Relaxed structures: NiAu2CuSn4

In NiAu2CuSn4, every Au atom was replaced by Co, Pd or Ag. Each began in the structure of NiAu2CuSn4, and the atoms and the lattice relaxed within its symmetry.

NiAu2CuSn4 (C2/m), relaxed in r2SCAN:
{"group": "C2/m", "cell": {"a": 12.86, "b": 4.162, "c": 7.257, "beta": 124.3}, "sites": [["Au", "4i", 0.2462, 0, 0.2476], ["Cu", "2a", 0, 0, 0], ["Ni", "2d", 0, 0.5, 0.5], ["Sn", "4i", 0.1082, 0, 0.4495], ["Sn", "4i", 0.1093, 0.5, 0.9324]]}

NiAu2CuSn4 (C2/m), relaxed in PBEsol:
{"group": "C2/m", "cell": {"a": 12.782, "b": 4.142, "c": 7.221, "beta": 124.36}, "sites": [["Au", "4i", 0.2462, 0, 0.2481], ["Cu", "2a", 0, 0, 0], ["Ni", "2d", 0, 0.5, 0.5], ["Sn", "4i", 0.109, 0, 0.4502], ["Sn", "4i", 0.1101, 0.5, 0.9335]]}

NiAu2CuSn4 (C2/m), relaxed in HSE06:
{"group": "C2/m", "cell": {"a": 12.896, "b": 4.124, "c": 7.314, "beta": 124.25}, "sites": [["Au", "4i", 0.2449, 0, 0.2482], ["Cu", "2a", 0, 0, 0], ["Ni", "2d", 0, 0.5, 0.5], ["Sn", "4i", 0.1085, 0, 0.4494], ["Sn", "4i", 0.1121, 0.5, 0.9302]]}

NiAu2CuSn4 (C2/m), relaxed in HISS:
{"group": "C2/m", "cell": {"a": 12.867, "b": 4.098, "c": 7.277, "beta": 124.23}, "sites": [["Au", "4i", 0.2447, 0, 0.2484], ["Cu", "2a", 0, 0, 0], ["Ni", "2d", 0, 0.5, 0.5], ["Sn", "4i", 0.1078, 0, 0.4489], ["Sn", "4i", 0.1123, 0.5, 0.9295]]}

NiCo2CuSn4 (C2/m), relaxed in PBEsol:
{"group": "C2/m", "cell": {"a": 12.175, "b": 3.932, "c": 6.797, "beta": 123.7}, "sites": [["Co", "4i", 0.2464, 0, 0.2388], ["Cu", "2a", 0, 0, 0], ["Ni", "2d", 0, 0.5, 0.5], ["Sn", "4i", 0.1277, 0, 0.7858], ["Sn", "4i", 0.1343, 0.5, 0.3092]]}

NiCo2CuSn4 (C2/m), relaxed in HSE06:
{"group": "C2/m", "cell": {"a": 12.274, "b": 3.923, "c": 6.756, "beta": 122.82}, "sites": [["Co", "4i", 0.2457, 0, 0.2336], ["Cu", "2a", 0, 0, 0], ["Ni", "2d", 0, 0.5, 0.5], ["Sn", "4i", 0.1266, 0, 0.7814], ["Sn", "4i", 0.1384, 0.5, 0.3162]]}

NiCo2CuSn4 (C2/m), relaxed in HISS:
{"group": "C2/m", "cell": {"a": 12.234, "b": 3.889, "c": 6.699, "beta": 122.48}, "sites": [["Co", "4i", 0.2455, 0, 0.2316], ["Cu", "2a", 0, 0, 0], ["Ni", "2d", 0, 0.5, 0.5], ["Sn", "4i", 0.126, 0, 0.7803], ["Sn", "4i", 0.1398, 0.5, 0.319]]}

NiPd2CuSn4 (C2/m), relaxed in PBEsol:
{"group": "C2/m", "cell": {"a": 12.646, "b": 4.029, "c": 6.996, "beta": 123.38}, "sites": [["Cu", "2a", 0, 0, 0], ["Ni", "2d", 0, 0.5, 0.5], ["Pd", "4i", 0.2454, 0, 0.2394], ["Sn", "4i", 0.1157, 0, 0.7729], ["Sn", "4i", 0.1204, 0.5, 0.2975]]}

NiPd2CuSn4 (C2/m), relaxed in HSE06:
{"group": "C2/m", "cell": {"a": 12.85, "b": 4.03, "c": 6.879, "beta": 121.76}, "sites": [["Cu", "2a", 0, 0, 0], ["Ni", "2d", 0, 0.5, 0.5], ["Pd", "4i", 0.2432, 0, 0.2288], ["Sn", "4i", 0.113, 0, 0.7627], ["Sn", "4i", 0.1247, 0.5, 0.3055]]}

NiPd2CuSn4 (C2/m), relaxed in HISS:
{"group": "C2/m", "cell": {"a": 12.837, "b": 4.0, "c": 6.845, "beta": 121.52}, "sites": [["Cu", "2a", 0, 0, 0], ["Ni", "2d", 0, 0.5, 0.5], ["Pd", "4i", 0.2429, 0, 0.2268], ["Sn", "4i", 0.1119, 0, 0.7609], ["Sn", "4i", 0.1253, 0.5, 0.3078]]}

NiAg2CuSn4 (C2/m), relaxed in PBEsol:
{"group": "C2/m", "cell": {"a": 12.864, "b": 4.129, "c": 7.188, "beta": 123.92}, "sites": [["Ag", "4i", 0.2468, 0, 0.2417], ["Cu", "2a", 0, 0, 0], ["Ni", "2d", 0, 0.5, 0.5], ["Sn", "4i", 0.1033, 0, 0.762], ["Sn", "4i", 0.107, 0.5, 0.2835]]}

NiAg2CuSn4 (C2/m), relaxed in HSE06:
{"group": "C2/m", "cell": {"a": 13.053, "b": 4.136, "c": 7.291, "beta": 123.82}, "sites": [["Ag", "4i", 0.2465, 0, 0.2561], ["Cu", "2a", 0, 0, 0], ["Ni", "2d", 0, 0.5, 0.5], ["Sn", "4i", 0.0972, 0, 0.4379], ["Sn", "4i", 0.1063, 0.5, 0.9246]]}

NiAg2CuSn4 (C2/m), relaxed in HISS:
{"group": "C2/m", "cell": {"a": 13.038, "b": 4.121, "c": 7.259, "beta": 123.73}, "sites": [["Ag", "4i", 0.2465, 0, 0.2569], ["Cu", "2a", 0, 0, 0], ["Ni", "2d", 0, 0.5, 0.5], ["Sn", "4i", 0.0954, 0, 0.4363], ["Sn", "4i", 0.105, 0.5, 0.9228]]}

NiCo2CuSn4 (C2/m), held on the lattice of NiAu2CuSn4, relaxed in r2SCAN:
{"group": "C2/m", "cell": {"a": 12.86, "b": 4.163, "c": 7.258, "beta": 124.31}, "sites": [["Co", "4i", 0.2463, 0, 0.2524], ["Cu", "2a", 0, 0, 0], ["Ni", "2d", 0, 0.5, 0.5], ["Sn", "4i", 0.1312, 0, 0.4756], ["Sn", "4i", 0.1398, 0.5, 0.9614]]}

NiCo2CuSn4 (C2/m), held on the lattice of NiAu2CuSn4, relaxed in PBEsol:
{"group": "C2/m", "cell": {"a": 12.782, "b": 4.142, "c": 7.221, "beta": 124.36}, "sites": [["Co", "4i", 0.2463, 0, 0.2518], ["Cu", "2a", 0, 0, 0], ["Ni", "2d", 0, 0.5, 0.5], ["Sn", "4i", 0.1314, 0, 0.4753], ["Sn", "4i", 0.1378, 0.5, 0.9599]]}

NiCo2CuSn4 (C2/m), held on the lattice of NiAu2CuSn4, relaxed in HSE06:
{"group": "C2/m", "cell": {"a": 12.894, "b": 4.124, "c": 7.318, "beta": 124.28}, "sites": [["Co", "4i", 0.2463, 0, 0.2507], ["Cu", "2a", 0, 0, 0], ["Ni", "2d", 0, 0.5, 0.5], ["Sn", "4i", 0.1332, 0, 0.4813], ["Sn", "4i", 0.1415, 0.5, 0.9594]]}

NiCo2CuSn4 (C2/m), held on the lattice of NiAu2CuSn4, relaxed in HISS:
{"group": "C2/m", "cell": {"a": 12.866, "b": 4.099, "c": 7.279, "beta": 124.24}, "sites": [["Co", "4i", 0.2463, 0, 0.2505], ["Cu", "2a", 0, 0, 0], ["Ni", "2d", 0, 0.5, 0.5], ["Sn", "4i", 0.1336, 0, 0.4834], ["Sn", "4i", 0.1427, 0.5, 0.9593]]}
